Computed properties of YBiSbO4Br (I4/mmm)

YBiSbO4Br was modelled from YBi2O4Br (P4/mmm) by replacing 50% of the Bi by Sb in an ordered pattern.

How was it computed?
Structure relaxed by PBEsol in a DFT program. Also run on that structure: the hybrid HSE06.

Computing times, on virtual CPUs of a shared Intel Xeon (Granite Rapids) server
Method | k-points | One run
PBEsol | 5×5×5 | 77 s on 1 CPU
r2SCAN | 5×5×5 | 59 s on 1 CPU
HSE06 | 3×3×3 | 2.9 min on 2 CPUs
One run is the wall time to compute the 16-atom cell from scratch, at fixed geometry with those k-points, plus any analysis of its bands, orbitals and charges, which differs between methods.

The HSE06 k-mesh misses a band edge, which was reached by a step of 0.38 eV along the PBEsol bands. Spin-orbit coupling is left out of the properties listed below, though the crystal holds Bi. The formation energy's elemental references include the Br2 molecule.

Where are the atoms?
The crystal is tetragonal (I4/mmm). Its primitive cell in POSCAR format:
YBiSbO4Br
1.0
-3.8188 3.8188 0
3.8188 3.8188 0
0 -3.8188 -8.9785
O Br Y Sb Bi
8 2 2 2 2
Direct
0.3309 0.8309 0.1533
0.8224 0.3224 0.1533
0.1776 0.1691 0.8467
0.6691 0.6776 0.8467
0.6691 0.1691 0.8467
0.1776 0.6776 0.8467
0.8224 0.8309 0.1533
0.3309 0.3224 0.1533
0.75 0.75 0.5
0.25 0.25 0.5
0 0 0
0.5 0.5 0
0.6318 0.1318 0.2635
0.3682 0.8682 0.7365
0.1419 0.6419 0.2839
0.8581 0.3581 0.7161

What is known of its stability?
At 0 K, PBEsol finds no imaginary vibration at the zone centre. Its PBEsol energy of mixing from YBi2O4Br and YSb2O4Br in the P4/mmm structure is −15 meV/atom.

What does the calculation predict?
Property | Method and value
Band gap (eV) | PBEsol gives 0.86, HSE06 gives 1.86
Formation energy (eV/atom) | PBEsol gives −2.094
Volume per atom (Å³) | PBEsol gives 16.37

In PBEsol the gap is indirect; the valence edge is mainly O p and Br p; the conduction edge is mainly Bi p and Sb p.